Relaxed structures: In4S3Se3

In In4S3Se3, every In atom was replaced by Al, Ga or Sb. Each began in the structure of In4S3Se3, and the atoms and the lattice relaxed within its symmetry.

In4S3Se3 (P2/m), unstable to distortion according to a learned potential, relaxed in r2SCAN+rVV10 (our DFT code):
{"group": "P2/m", "cell": {"a": 6.709, "b": 3.878, "c": 9.345, "beta": 90.94}, "sites": [["In", "2m", 0.3397, 0, 0.1978], ["In", "2n", 0.1599, 0.5, 0.8079], ["S", "1a", 0, 0, 0], ["S", "2m", 0.322, 0, 0.6792], ["Se", "1e", 0.5, 0.5, 0], ["Se", "2n", 0.1744, 0.5, 0.3421]]}

In4S3Se3 (P2/m), unstable to distortion according to a learned potential, relaxed in LDA (CP2K):
{"group": "P2/m", "cell": {"a": 6.64, "b": 3.85, "c": 9.152, "beta": 93.32}, "sites": [["In", "2m", 0.3508, 0, 0.1994], ["In", "2n", 0.1477, 0.5, 0.8066], ["S", "1a", 0, 0, 0], ["S", "2m", 0.3019, 0, 0.6746], ["Se", "1e", 0.5, 0.5, 0], ["Se", "2n", 0.1955, 0.5, 0.349]]}

Al4S3Se3 (P2/m), unstable to distortion according to a learned potential, relaxed in r2SCAN+D3(BJ) (our DFT code):
{"group": "P2/m", "cell": {"a": 6.174, "b": 3.561, "c": 9.123, "beta": 90.93}, "sites": [["Al", "2m", 0.3435, 0, 0.1924], ["Al", "2n", 0.1596, 0.5, 0.8141], ["S", "1a", 0, 0, 0], ["S", "2m", 0.3205, 0, 0.6947], ["Se", "1e", 0.5, 0.5, 0], ["Se", "2n", 0.1759, 0.5, 0.3268]]}

Al4S3Se3 (P2/m), unstable to distortion according to a learned potential, relaxed in PBE+D3(BJ) (our DFT code):
{"group": "P2/m", "cell": {"a": 6.156, "b": 3.557, "c": 9.038, "beta": 91.18}, "sites": [["Al", "2m", 0.3426, 0, 0.1929], ["Al", "2n", 0.1589, 0.5, 0.8129], ["S", "1a", 0, 0, 0], ["S", "2m", 0.3197, 0, 0.6906], ["Se", "1e", 0.5, 0.5, 0], ["Se", "2n", 0.1774, 0.5, 0.3322]]}

Al4S3Se3 (P2/m), unstable to distortion according to a learned potential, relaxed in LDA (CP2K):
{"group": "P2/m", "cell": {"a": 6.118, "b": 3.535, "c": 9.041, "beta": 91.81}, "sites": [["Al", "2m", 0.3463, 0, 0.1926], ["Al", "2n", 0.1558, 0.5, 0.8136], ["S", "1a", 0, 0, 0], ["S", "2m", 0.3142, 0, 0.6924], ["Se", "1e", 0.5, 0.5, 0], ["Se", "2n", 0.1828, 0.5, 0.3302]]}

Ga4S3Se3 (P2/m), unstable to distortion according to a learned potential, relaxed in r2SCAN+D3(BJ) (our DFT code):
{"group": "P2/m", "cell": {"a": 6.259, "b": 3.608, "c": 9.15, "beta": 91.07}, "sites": [["Ga", "2m", 0.346, 0, 0.1941], ["Ga", "2n", 0.1576, 0.5, 0.8139], ["S", "1a", 0, 0, 0], ["S", "2m", 0.3176, 0, 0.6904], ["Se", "1e", 0.5, 0.5, 0], ["Se", "2n", 0.1779, 0.5, 0.329]]}

Ga4S3Se3 (P2/m), unstable to distortion according to a learned potential, relaxed in PBE+D3(BJ) (our DFT code):
{"group": "P2/m", "cell": {"a": 6.274, "b": 3.618, "c": 9.022, "beta": 92.9}, "sites": [["Ga", "2m", 0.3536, 0, 0.1965], ["Ga", "2n", 0.1482, 0.5, 0.8113], ["S", "1a", 0, 0, 0], ["S", "2m", 0.3029, 0, 0.6843], ["Se", "1e", 0.5, 0.5, 0], ["Se", "2n", 0.1934, 0.5, 0.3375]]}

Sb4S3Se3 (P2/m), relaxed in r2SCAN+D3(BJ) (our DFT code):
{"group": "P2/m", "cell": {"a": 6.822, "b": 3.953, "c": 9.692, "beta": 90.88}, "sites": [["S", "1a", 0, 0, 0], ["S", "2m", 0.3241, 0, 0.6701], ["Sb", "2m", 0.3392, 0, 0.1968], ["Sb", "2n", 0.1594, 0.5, 0.8151], ["Se", "1e", 0.5, 0.5, 0], ["Se", "2n", 0.177, 0.5, 0.3586]]}

Sb4S3Se3 (P2/m), relaxed in r2SCAN+rVV10 (our DFT code):
{"group": "P2/m", "cell": {"a": 6.829, "b": 3.957, "c": 9.707, "beta": 90.89}, "sites": [["S", "1a", 0, 0, 0], ["S", "2m", 0.3241, 0, 0.6701], ["Sb", "2m", 0.3392, 0, 0.1966], ["Sb", "2n", 0.1593, 0.5, 0.815], ["Se", "1e", 0.5, 0.5, 0], ["Se", "2n", 0.177, 0.5, 0.3585]]}

Sb4S3Se3 (P2/m), relaxed in LDA (CP2K):
{"group": "P2/m", "cell": {"a": 6.767, "b": 3.927, "c": 9.415, "beta": 91.32}, "sites": [["S", "1a", 0, 0, 0], ["S", "2m", 0.3199, 0, 0.6604], ["Sb", "2m", 0.3398, 0, 0.198], ["Sb", "2n", 0.1572, 0.5, 0.8116], ["Se", "1e", 0.5, 0.5, 0], ["Se", "2n", 0.18, 0.5, 0.3668]]}

Sb4S3Se3 (P2/m), held on the lattice of In4S3Se3, relaxed in r2SCAN+D3(BJ) (our DFT code):
{"group": "P2/m", "cell": {"a": 6.707, "b": 3.877, "c": 9.346, "beta": 90.97}, "sites": [["S", "1a", 0, 0, 0], ["S", "2m", 0.3252, 0, 0.6581], ["Sb", "2m", 0.3374, 0, 0.2011], ["Sb", "2n", 0.1594, 0.5, 0.8092], ["Se", "1e", 0.5, 0.5, 0], ["Se", "2n", 0.1777, 0.5, 0.3709]]}

Sb4S3Se3 (P2/m), held on the lattice of In4S3Se3, relaxed in PBE+D3(BJ) (our DFT code):
{"group": "P2/m", "cell": {"a": 6.719, "b": 3.89, "c": 9.233, "beta": 91.29}, "sites": [["S", "1a", 0, 0, 0], ["S", "2m", 0.3223, 0, 0.6543], ["Sb", "2m", 0.3378, 0, 0.2015], ["Sb", "2n", 0.1577, 0.5, 0.8077], ["Se", "1e", 0.5, 0.5, 0], ["Se", "2n", 0.1799, 0.5, 0.3756]]}

Sb4S3Se3 (P2/m), held on the lattice of In4S3Se3, relaxed in LDA (CP2K):
{"group": "P2/m", "cell": {"a": 6.647, "b": 3.849, "c": 9.104, "beta": 91.66}, "sites": [["S", "1a", 0, 0, 0], ["S", "2m", 0.3186, 0, 0.6495], ["Sb", "2m", 0.3392, 0, 0.202], ["Sb", "2n", 0.1563, 0.5, 0.807], ["Se", "1e", 0.5, 0.5, 0], ["Se", "2n", 0.1827, 0.5, 0.3782]]}
